Relaxed structures: Sn2GeSi2

The amount of In in Sn2GeSi2 was varied, by putting it in place of one Si atom (site 4 of 4) in cells of 20 and 10 atoms. In each cell the atoms and the lattice relaxed.

Sn2GeSi2 (Imm2), relaxed in r2SCAN (VASP):
{"group": "Imm2", "cell": {"a": 4.183, "b": 4.203, "c": 29.798}, "sites": [["Ge", "2a", 0, 0, 0.4931], ["Ge", "2b", 0, 0.5, 0.0393], ["Si", "2a", 0, 0, 0.3048], ["Si", "2a", 0, 0, 0.7027], ["Si", "2a", 0, 0, 0.9072], ["Si", "2b", 0, 0.5, 0.449], ["Sn", "2a", 0, 0, 0.0917], ["Sn", "2b", 0, 0.5, 0.254], ["Sn", "2b", 0, 0.5, 0.6523], ["Sn", "2b", 0, 0.5, 0.8559]]}

Sn2GeSi2 (Imm2), relaxed in PBEsol (VASP):
{"group": "Imm2", "cell": {"a": 4.169, "b": 4.199, "c": 29.678}, "sites": [["Ge", "2a", 0, 0, 0.039], ["Ge", "2b", 0, 0.5, 0.4927], ["Si", "2a", 0, 0, 0.449], ["Si", "2b", 0, 0.5, 0.305], ["Si", "2b", 0, 0.5, 0.7027], ["Si", "2b", 0, 0.5, 0.9074], ["Sn", "2a", 0, 0, 0.2542], ["Sn", "2a", 0, 0, 0.6524], ["Sn", "2a", 0, 0, 0.8563], ["Sn", "2b", 0, 0.5, 0.0913]]}

In substituting for Si (site 4 of 4) in Sn2GeSi2 (Imm2), 12.5% In, relaxed in r2SCAN (VASP):
20
Lattice="4.2238 -4.2011 0 4.2226 4.1999 0 -2.1113 -2.0999 15.1838" pbc="T T T"
Ge 4.218 -2.052 1.238
Ge 4.229 2.051 1.238
Sn 0 0 2.749
Sn 4.223 -0.001 2.848
Sn 2.082 0.022 4.628
Sn 6.364 -0.023 4.628
Si 2.112 -2.101 6.09
Si 2.111 2.1 6.17
Sn 0.042 -2.109 7.66
Sn 4.182 -2.092 7.66
Si 0 0 9.186
Si 4.223 -0.001 9.201
Sn 2.116 -4.29 10.695
Sn 2.108 0.089 10.695
In 2.112 -2.101 12.417
Si 2.111 2.1 12.404
Si -0.115 -2.1 13.716
Si 4.339 -2.102 13.716
Ge 0 0 15.045
Ge 4.223 -0.001 15.038

In substituting for Si (site 4 of 4) in Sn2GeSi2 (Imm2), 12.5% In, relaxed in PBEsol (VASP):
20
Lattice="4.2093 -4.1886 0 4.2074 4.1867 0 -2.1037 -2.0934 15.1432" pbc="T T T"
Ge 4.201 -2.038 1.228
Ge 4.215 2.036 1.228
Sn 0 0 2.728
Sn 4.208 -0.001 2.849
Sn 2.066 0.026 4.616
Sn 6.351 -0.028 4.616
Si 2.105 -2.094 6.07
Si 2.104 2.093 6.163
Sn 0.046 -2.106 7.644
Sn 4.163 -2.083 7.644
Si 0 0 9.162
Si 4.208 -0.001 9.184
Sn 2.111 -4.276 10.672
Sn 2.099 0.087 10.672
In 2.105 -2.094 12.386
Si 2.104 2.093 12.367
Si -0.114 -2.093 13.677
Si 4.324 -2.096 13.677
Ge 0 0 15.001
Ge 4.208 -0.001 14.991

In substituting for Si (site 4 of 4) in Sn2GeSi2 (Imm2), 25% In, relaxed in r2SCAN (VASP):
10
Lattice="-4.282 0 0 0 -4.1453 0 -2.141 2.0727 15.631" pbc="T T T"
Ge -4.282 -2.073 1.361
Sn -4.282 0 2.938
Sn -2.141 0 4.737
Si -2.141 -2.073 6.263
Sn -4.282 -2.073 7.763
Si -4.282 0 9.326
Sn -2.141 0 10.808
In -2.141 -2.073 12.857
Si -4.282 -2.073 14.299
Ge -4.282 0 15.619

In substituting for Si (site 4 of 4) in Sn2GeSi2 (Imm2), 25% In, relaxed in PBEsol (VASP):
10
Lattice="-4.2677 0 0 0 -4.1379 0 -2.1339 2.0689 15.5457" pbc="T T T"
Ge -4.268 -2.069 1.344
Sn -4.268 0 2.918
Sn -2.134 0 4.713
Si -2.134 -2.069 6.234
Sn -4.268 -2.069 7.73
Si -4.268 0 9.287
Sn -2.134 0 10.763
In -2.134 -2.069 12.776
Si -4.268 -2.069 14.211
Ge -4.268 0 15.525
